Relaxed structures: In3B2PAs4

In In3B2PAs4, every P atom was replaced by N or Sb. Each began in the structure of In3B2PAs4, and the atoms and the lattice relaxed within its symmetry.

In3B2PAs4 (Imm2), relaxed in PBEsol (VASP):
{"group": "Imm2", "cell": {"a": 3.78, "b": 3.827, "c": 29.129}, "sites": [["As", "2b", 0, 0.5, 0.0194], ["As", "2b", 0, 0.5, 0.207], ["As", "2b", 0, 0.5, 0.401], ["As", "2b", 0, 0.5, 0.7823], ["B", "2a", 0, 0, 0.0569], ["B", "2a", 0, 0, 0.2444], ["In", "2a", 0, 0, 0.4591], ["In", "2a", 0, 0, 0.6468], ["In", "2a", 0, 0, 0.8419], ["P", "2b", 0, 0.5, 0.5912]]}

In3B2NAs4 (Imm2), unstable to distortion according to a learned potential, relaxed in PBEsol (VASP):
{"group": "Imm2", "cell": {"a": 3.615, "b": 3.73, "c": 28.483}, "sites": [["As", "2a", 0, 0, 0.0301], ["As", "2a", 0, 0, 0.1995], ["As", "2a", 0, 0, 0.4046], ["As", "2a", 0, 0, 0.7784], ["B", "2b", 0, 0.5, 0.0672], ["B", "2b", 0, 0.5, 0.2382], ["In", "2b", 0, 0.5, 0.4657], ["In", "2b", 0, 0.5, 0.6328], ["In", "2b", 0, 0.5, 0.8407], ["N", "2a", 0, 0, 0.5927]]}

In3B2SbAs4 (Imm2), relaxed in PBEsol (VASP):
{"group": "Imm2", "cell": {"a": 3.83, "b": 3.974, "c": 29.821}, "sites": [["As", "2a", 0, 0, 0.2159], ["As", "2a", 0, 0, 0.6024], ["As", "2a", 0, 0, 0.7868], ["As", "2a", 0, 0, 0.9886], ["B", "2b", 0, 0.5, 0.2501], ["B", "2b", 0, 0.5, 0.4515], ["In", "2b", 0, 0.5, 0.0452], ["In", "2b", 0, 0.5, 0.6574], ["In", "2b", 0, 0.5, 0.8421], ["Sb", "2a", 0, 0, 0.4101]]}
